ScGaAl2N4 (P4mm)

The starting structure is that of ScN (Fm-3m), with 1/2 of the Sc replaced by Al and 1/4 of the Sc replaced by Ga in one ordered arrangement.

The geometry is from PBEsol (Quantum ESPRESSO, 50 Ry cutoff) under symmetry constraints. Single-point runs followed with the hybrid PBE0 (VASP) and r2SCAN (VASP). Values from the machine-learned potential PET-MAD-S 1.6 follow a separate relaxation.

Computing times, on virtual CPUs of a shared server
Method | k-points | One run
PBEsol (Quantum ESPRESSO) | 9×9×3 | 1.8 min on 1 CPU
r2SCAN (VASP) | 9×9×3 | not given
PBE0 (VASP) | 5×5×2 | not given
PET-MAD-S 1.6 | n/a | under 1 s on 1 CPU
One run is the wall time to compute the 8-atom cell from scratch, at fixed geometry with those k-points, plus any analysis of its bands, orbitals and charges, which differs between methods.

Tetragonal, P4mm (No. 99), with a = 3.001 Å, c = 8.356 Å
N 1a (0, 0, 0.765), 1b (1/2, 1/2, 0.491), 1a (0, 0, 0.237), 1b (1/2, 1/2, 0.004)
Al 1a (0, 0, 0.003), 1b (1/2, 1/2, 0.242)
Sc 1a (0, 0, 0.498)
Ga 1b (1/2, 1/2, 0.760)

Sc has 6 N at 2.12 to 2.23 Å; Al has 6 N at 1.95 to 2.12 Å; Ga has 6 N at 2.04 to 2.25 Å.

Property | Method and value
Band gap (eV) | PBEsol gives 0.68, PBE0 gives 2.61, r2SCAN gives 1.17
Formation energy (eV/atom) | PBEsol gives −1.180, PET-MAD-S 1.6 gives −1.283
Volume per atom (Å³) | PBEsol gives 9.41, PET-MAD-S 1.6 gives 9.38
Bulk modulus (GPa) | PBEsol gives 230, PET-MAD-S 1.6 gives 231
Harmonic-mean hole mass (m_e) | PBEsol gives 0.30, r2SCAN gives 0.35
Shear modulus (GPa) | PBEsol gives 172, PET-MAD-S 1.6 gives 172

In PBEsol the gap is direct; the valence edge is mainly N p; the conduction edge is mainly Sc d.

At 0 K, PBEsol finds no imaginary vibration at the zone centre.